Relaxed structures: FeCo2Ga

Superlattices of FeCo2Ga and FeCo2Al were built with (001) interfaces. Each has n planes of Ga and then n of Al, and n was varied. Each stands free: its atoms and lattice relaxed, so the two kinds of layer share one in-plane lattice. The two pure crystals are given unstrained, in the same structure.

Fe2Co4AlGa (P4/nmm), 2 + 2 superlattice, spin-polarized, relaxed in PBEsol (VASP):
{"group": "P4/nmm", "origin": 2, "cell": {"a": 3.982, "c": 11.247}, "sites": [["Al", "2c", 0.25, 0.25, 0.8753], ["Co", "2a", 0.25, 0.75, 0], ["Co", "2b", 0.25, 0.75, 0.5], ["Co", "4f", 0.25, 0.75, 0.2494], ["Fe", "2c", 0.25, 0.25, 0.1249], ["Fe", "2c", 0.25, 0.25, 0.6251], ["Ga", "2c", 0.25, 0.25, 0.3748]]}

FeCo2Al (Fm-3m), spin-polarized, relaxed in r2SCAN (VASP):
{"group": "Fm-3m", "cell": {"a": 5.656}, "sites": [["Al", "4b", 0, 0, 0.5], ["Co", "8c", 0.25, 0.25, 0.25], ["Fe", "4a", 0, 0, 0]]}
